Relaxed structures: GdSF

One point defect at a time was put into GdSF: S vacancy; Gd vacancy; F interstitial. The perfect cell has 24 atoms. Its lattice was held, and the atoms relaxed.

A neutral S vacancy in GdSF (P4/nmm), 24-atom cell, spin-polarized, relaxed in PBEsol:
{"group": "I4mm", "cell": {"a": 7.581, "c": 13.619}, "sites": [["F", "8d", 0, 0.243, 0.4954], ["F", "8d", 0, 0.2504, 0.0002], ["Gd", "2a", 0, 0, 0.1131], ["Gd", "2a", 0, 0, 0.6169], ["Gd", "4b", 0, 0.5, 0.1164], ["Gd", "8c", 0.2459, 0.2459, 0.886], ["S", "2a", 0, 0, 0.8233], ["S", "4b", 0, 0.5, 0.3227], ["S", "8c", 0.2459, 0.2459, 0.18]]}

A neutral S vacancy in GdSF (P4/nmm), 24-atom cell, spin-polarized, relaxed in r2SCAN:
{"group": "I4mm", "cell": {"a": 7.671, "c": 13.72}, "sites": [["F", "8d", 0, 0.2426, 0.4958], ["F", "8d", 0, 0.2507, 0.0003], ["Gd", "2a", 0, 0, 0.1124], ["Gd", "2a", 0, 0, 0.6171], ["Gd", "4b", 0, 0.5, 0.117], ["Gd", "8c", 0.2462, 0.2462, 0.8855], ["S", "2a", 0, 0, 0.8246], ["S", "4b", 0, 0.5, 0.3241], ["S", "8c", 0.2456, 0.2456, 0.1789]]}

A neutral Gd vacancy in GdSF (P4/nmm), 24-atom cell, spin-polarized, relaxed in PBEsol:
{"group": "I4mm", "cell": {"a": 7.581, "c": 13.619}, "sites": [["F", "8d", 0, 0.244, 0.4998], ["F", "8d", 0, 0.2708, 0.9932], ["Gd", "2a", 0, 0, 0.617], ["Gd", "4b", 0, 0.5, 0.111], ["Gd", "8c", 0.248, 0.248, 0.8911], ["S", "2a", 0, 0, 0.3206], ["S", "2a", 0, 0, 0.8233], ["S", "4b", 0, 0.5, 0.3165], ["S", "8c", 0.2432, 0.2432, 0.6833]]}

A neutral Gd vacancy in GdSF (P4/nmm), 24-atom cell, spin-polarized, relaxed in r2SCAN:
{"group": "I4mm", "cell": {"a": 7.671, "c": 13.72}, "sites": [["F", "8d", 0, 0.2424, 0.4987], ["F", "8d", 0, 0.2715, 0.9938], ["Gd", "2a", 0, 0, 0.6153], ["Gd", "4b", 0, 0.5, 0.1116], ["Gd", "8c", 0.2466, 0.2466, 0.8915], ["S", "2a", 0, 0, 0.3223], ["S", "2a", 0, 0, 0.824], ["S", "4b", 0, 0.5, 0.3185], ["S", "8c", 0.2438, 0.2438, 0.6819]]}

A neutral F interstitial in GdSF (P4/nmm), 24-atom cell, spin-polarized, relaxed in PBEsol:
25
Lattice="0 7.5814 0 -7.5814 0 0 3.7907 3.7907 6.8093" pbc="T T T"
F -3.755 3.695 0.016
F -5.76 5.7 0.016
F -5.769 1.864 0.053
F -0.011 3.691 0.051
F -1.929 5.562 0.055
F -3.896 7.526 0.055
Gd -5.569 3.886 1.425
Gd -2.034 7.424 1.508
F -0.53 1.405 1.622
Gd -1.789 3.672 1.662
Gd -5.777 7.663 1.659
S -3.766 1.871 2.416
S -0.005 5.695 2.415
S -3.828 5.63 2.457
S 0.601 2.476 3.028
S 1.753 3.624 4.371
S -1.928 3.748 4.42
S 1.873 7.532 4.419
S -1.883 7.576 4.388
Gd -0.071 5.66 5.214
Gd -3.797 9.389 5.22
Gd -3.808 5.651 5.26
Gd -0.065 9.39 5.488
F 1.779 5.53 6.605
F 3.666 11.244 6.631
